Relaxed structures: La2PtSe

Films of La2PtSe were cut with (10-10) or (11-20) faces. Each has the bulk's composition, and bare surfaces. Indices refer to the conventional cell of the ordered crystal (R-3m). The in-plane lattice was held at the bulk's, and all atoms relaxed.

The (10-10) surface of La2PtSe (R-3m), 12.0 Å film, relaxed in r2SCAN:
40
Lattice="22.3475 0 0 0 4.2152 0 0 0 23.7706" pbc="T T F"
Pt 7.62 2.108 6.494
Se 18.581 2.108 6.563
La 1.824 2.108 6.656
La 13.105 2.108 6.715
Se 3.741 0 7.52
La 20.329 0 7.599
La 9.048 0 7.73
Pt 14.656 0 7.694
La 5.797 2.108 8.676
La 16.603 2.108 8.747
Pt 22.315 2.108 8.703
Se 11.124 2.108 8.922
La 1.624 0 10.018
Pt 7.468 0 10.081
Se 18.572 0 10.089
La 13.172 0 10.186
Se 3.713 2.108 11.144
La 20.634 2.108 11.235
Pt 14.929 2.108 11.306
La 9.198 2.108 11.419
La 5.7 0 12.352
La 16.612 0 12.536
Pt 22.316 0 12.465
Se 11.185 0 12.627
La 1.726 2.108 13.584
Pt 7.43 2.108 13.69
Se 18.674 2.108 13.682
La 13.275 2.108 13.752
Se 3.774 0 14.848
La 20.643 0 15.023
La 9.101 0 15.094
Pt 14.931 0 15.067
La 5.85 2.108 16.04
Pt 0.243 2.108 16.077
La 16.917 2.108 16.172
Se 11.158 2.108 16.251
La 1.793 0 17.056
La 13.075 0 17.114
Se 18.665 0 17.207
Pt 7.279 0 17.276

The (10-10) surface of La2PtSe (R-3m), 12.0 Å film, relaxed in PBEsol:
40
Lattice="22.1041 0 0 0 4.1442 0 0 0 23.7706" pbc="T T F"
Pt 7.569 2.072 6.554
Se 18.419 2.072 6.639
La 1.865 2.072 6.746
La 12.935 2.072 6.814
Se 3.759 0 7.61
La 20.15 0 7.684
La 9.015 0 7.76
Pt 14.506 0 7.754
La 5.768 2.072 8.723
La 16.434 2.072 8.775
Pt 22.077 2.072 8.767
Se 11.014 2.072 9.012
La 1.639 0 10.042
Pt 7.425 0 10.106
Se 18.379 0 10.109
La 13.022 0 10.229
Se 3.689 2.072 11.141
Pt 14.776 2.072 11.311
La 20.386 2.072 11.266
La 9.113 2.072 11.424
La 5.623 0 12.346
La 16.454 0 12.504
Pt 22.064 0 12.459
Se 11.047 0 12.629
La 1.714 2.072 13.541
Pt 7.311 2.072 13.664
La 13.097 2.072 13.728
Se 18.461 2.072 13.662
Se 3.722 0 14.759
La 8.968 0 15.048
Pt 14.763 0 15.004
La 20.406 0 14.996
Pt 0.23 2.072 16.016
La 5.721 2.072 16.011
La 16.69 2.072 16.086
Se 10.977 2.072 16.161
La 1.801 0 16.957
La 12.871 0 17.024
Se 18.421 0 17.132
Pt 7.167 0 17.216

The (11-20) surface of La2PtSe (R-3m), 12.4 Å film, relaxed in r2SCAN:
24
Lattice="7.8366 -0.0119 0 -2.2568 6.9435 0 0 0 23.364" pbc="T T F"
Se 3.918 -0.006 6.382
Pt -1.128 3.472 6.419
La 1.325 1.719 6.625
La 4.255 5.212 6.625
Pt 0 0 8.426
La 5.481 1.737 8.389
La 0.098 5.195 8.389
Se 2.79 3.466 8.549
Se 3.918 -0.006 10.632
Pt -1.128 3.472 10.558
La 1.238 1.624 10.702
La 4.342 5.307 10.702
La 5.471 1.836 12.662
Se 2.79 3.466 12.732
La 0.109 5.096 12.662
Pt 0 0 12.806
Se 3.918 -0.006 14.815
Pt -1.128 3.472 14.938
La 1.227 1.723 14.975
La 4.353 5.208 14.975
La 5.383 1.741 16.739
La 0.196 5.191 16.739
Pt 0 0 16.945
Se 2.79 3.466 16.982

The (11-20) surface of La2PtSe (R-3m), 12.4 Å film, relaxed in PBEsol:
24
Lattice="7.7468 0.002 0 -2.2188 6.8265 0 0 0 23.364" pbc="T T F"
Se 3.873 0.001 6.473
Pt -1.109 3.413 6.504
La 1.315 1.706 6.699
La 4.213 5.123 6.699
Pt 0 0 8.494
La 5.403 1.725 8.457
La 0.125 5.104 8.457
Se 2.764 3.414 8.616
Se 3.873 0.001 10.645
Pt -1.109 3.413 10.578
La 1.238 1.618 10.719
La 4.29 5.21 10.719
La 5.399 1.797 12.645
La 0.129 5.032 12.645
Se 2.764 3.414 12.719
Pt 0 0 12.786
Se 3.873 0.001 14.748
La 1.234 1.691 14.907
Pt -1.109 3.413 14.87
La 4.294 5.138 14.907
La 5.322 1.71 16.665
La 0.206 5.119 16.665
Pt 0 0 16.86
Se 2.764 3.414 16.891
